Orthorhombic Al8As7Bi from first principles

Al8As7Bi was derived from Al8As7Sb (Pmm2; itself made from AlAs by substitution) by replacing Sb by Bi.

Structure relaxed by PBEsol in the program VASP. Also run on that structure: the hybrid HSE06@PBE (GPAW) and PBE (Quantum ESPRESSO). Relaxed separately: the machine-learned potential PET-OMat-S.

Computing times, on virtual CPUs of a shared server
Method | k-points | One run
PBEsol (VASP) | 6×3×2 | not given
PBE (Quantum ESPRESSO) | 6×3×2 | 7.8 min on 2 CPUs
HSE06@PBE (GPAW) | 3×2×1 | not given
PET-OMat-S | n/a | under 1 s on 1 CPU
One run is the wall time to compute the 16-atom cell from scratch, at fixed geometry with those k-points, plus any analysis of its bands, orbitals and charges, which differs between methods.

Spin-orbit coupling is left out of the properties listed below, though the crystal holds Bi.

The crystal is orthorhombic (Pmm2). Its primitive cell in extended XYZ format, in Å:
16
Lattice="4.076 0 0 0 8.1592 0 0 0 11.4993" pbc="T T T"
Al 0 0 11.494
Al 0 4.08 0.238
Al 2.038 2.017 2.914
Al 2.038 6.142 2.914
Al 0 4.08 5.734
Al 0 0 5.685
Al 2.038 6.25 8.513
Al 2.038 1.91 8.513
As 0 1.981 1.514
As 0 6.178 1.514
As 2.038 4.08 4.309
As 2.038 0 4.315
As 0 6.157 7.11
As 0 2.002 7.11
As 2.038 0 10.063
Bi 2.038 4.08 10.054

At 0 K, PBEsol finds no imaginary vibration at the zone centre.

Property | Method and value
Band gap (eV) | PBEsol gives 0.50, HSE06@PBE gives 1.19, PBE gives 0.59
Formation energy (eV/atom) | PBEsol gives −0.341, PET-OMat-S gives −0.382
Volume per atom (Å³) | PBEsol gives 23.90, PET-OMat-S gives 24.62
Bulk modulus (GPa) | PBEsol gives 68, PET-OMat-S gives 62
Shear modulus (GPa) | PBEsol gives 37, PET-OMat-S gives 37
Debye temperature from elasticity (K) | PBEsol gives 343, PET-OMat-S gives 346

In PBEsol the gap is nearly direct; the valence edge is mainly Bi p; the conduction edge is mainly Al p and As s.